Mg2ZnCdS4 (I-4)

This crystal was derived from MgCdO2 (I-42d) by replacing 50% of the Cd by Zn in an ordered pattern, then replacing O by S.

Method
r2SCAN: meta-GGA DFT (our DFT code), gave the structure
HSE06: hybrid DFT (our DFT code), at the r2SCAN geometry
PBEsol: plane-wave DFT (our DFT code), relaxed for itself
MACE-MPA-0: machine-learned potential, relaxed for itself

Computing times, on virtual CPUs of a shared AMD EPYC server
Method | k-points | One run
r2SCAN (our DFT code) | 7×7×7 | 85 s on 1 CPU
PBEsol (our DFT code) | 7×7×7 | 62 s on 1 CPU
SCAN+rVV10 (VASP) | 7×7×7 | not given
r2SCAN+D3(BJ) (our DFT code) | 7×7×7 | 46 s on 1 CPU
HSE06 (our DFT code) | 4×4×4 | 50 s on 2 CPUs
DSH (our DFT code) | 4×4×4 | 76 s on 2 CPUs
HSE06+BSE (VASP) | 6×6×6 | not given
MACE-MPA-0 | n/a | under 1 s on 1 CPU
One run is the wall time to compute the 8-atom cell from scratch, at fixed geometry with those k-points, plus any analysis of its bands, orbitals and charges, which differs between methods. One run of DSH (our DFT code) leaves out the run for its permittivity. The time of a method with +BSE in its name includes its semilocal bands and screening, but not the run whose gap it borrows.

The formation energy's elemental references include the S8 molecule.

Structure
The crystal is tetragonal (I-4). Its primitive cell in extended XYZ format, in Å:
8
Lattice="-2.8207 2.8207 5.6536 2.8207 -2.8207 5.6536 2.8207 2.8207 -5.6536" pbc="T T T"
S 1.497 1.409 4.167
S 4.23 1.324 1.487
S 1.324 1.412 -1.487
S -1.409 1.497 7.14
Mg 0 2.821 2.827
Mg 0 0 0
Zn 2.821 0 2.827
Cd 0 0 5.654

Mg has 4 S at 2.44 to 2.46 Å; Zn has 4 S at 2.35 Å; Cd has 4 S at 2.54 Å.

Stability
At 0 K, r2SCAN finds no imaginary vibration at the zone centre.

Properties
Property | r2SCAN | HSE06 | PBEsol | MACE-MPA-0
Band gap (eV) | 3.01 | 3.54 | 2.35 | n/a
Formation energy (eV/atom) | −1.279 | n/a | −1.071 | −1.069
Volume per atom (Å³) | 22.49 | n/a | 22.17 | 23.07
Mean static permittivity | 7.5 | n/a | 7.9 | n/a
Bulk modulus (GPa) | n/a | n/a | 63 | 58
Harmonic-mean electron mass (m_e) | 0.243 | n/a | 0.212 | n/a

In r2SCAN the gap is direct; the valence edge is mainly S p. Excitons were added by the Bethe-Salpeter equation (HSE06+BSE, in VASP), on r2SCAN bands moved rigidly to the gap of HSE06. The equation's k-mesh and limited bands can put its refractive index 5% off, or 10% near the absorption edge. HSE06's gap is often 1 to 3 eV too narrow in a wide-gap crystal, and about 1 eV in a thin film, which puts the excitons too low by as much, and an index up to 15% too high. In HSE06+BSE, the mean refractive index at 589 nm is 2.41.